Cubic RbBaHgAs from first principles

This crystal was built from NaBaHgAs (F-43m) by replacing Na by Rb.

HSE06: hybrid DFT (VASP), gave the structure
r2SCAN: meta-GGA DFT (VASP), relaxed for itself
PET-OMAD-S: machine-learned potential, relaxed for itself

Computing times, on virtual CPUs of a shared Intel Xeon server
Method | k-points | One run
HSE06 (VASP) | 4×4×4 | not given
r2SCAN (VASP) | 6×6×6 | not given
r2SCAN+D3(BJ) (GPAW) | 6×6×6 | 56 s on 2 CPUs
TASK (GPAW) | 6×6×6 | 47 s on 2 CPUs
PET-OMAD-S | n/a | under 1 s on 1 CPU
One run is the wall time to compute the 4-atom cell from scratch, at fixed geometry with those k-points, plus any analysis of its bands, orbitals and charges, which differs between methods. Semilocal runs correct the energies, forces and stresses of HSE06 (VASP) for a coarse k-mesh, and a single run's time leaves them out.

Spin-orbit coupling is left out of the properties listed below, though the crystal holds Hg.

The crystal is cubic (F-43m). Its primitive cell in JSON:
{"lattice_angstrom": [[0.0, 4.0907, 4.0907], [4.0907, 0.0, 4.0907], [4.0907, 4.0907, 0.0]], "species": ["Rb", "As", "Ba", "Hg"], "fractional": [[0.0, 0.0, 0.0], [0.25, 0.25, 0.25], [0.5, 0.5, 0.5], [0.75, 0.75, 0.75]]}

At 0 K, PBEsol in the program GPAW finds a vibration that is very soft or unstable, though r2SCAN finds no imaginary vibration at the zone centre.

Band gap (eV): HSE06 gives 1.11, r2SCAN gives 0.92
Formation energy (eV/atom): HSE06 gives −0.634, r2SCAN gives −0.731, PET-OMAD-S gives −0.561
Volume per atom (Å³): HSE06 gives 34.23, r2SCAN gives 33.83, PET-OMAD-S gives 32.34
Bulk modulus (GPa): PET-OMAD-S gives 27
Harmonic-mean electron mass (m_e): r2SCAN gives 0.198
Harmonic-mean hole mass (m_e): r2SCAN gives 0.41

In HSE06 the gap is indirect. Local-orbital PBEsol+D3(BJ) in the program SIESTA disagrees on the band gap, giving 0.56 eV. TASK in the program GPAW disagrees on the band gap, giving 1.47 eV.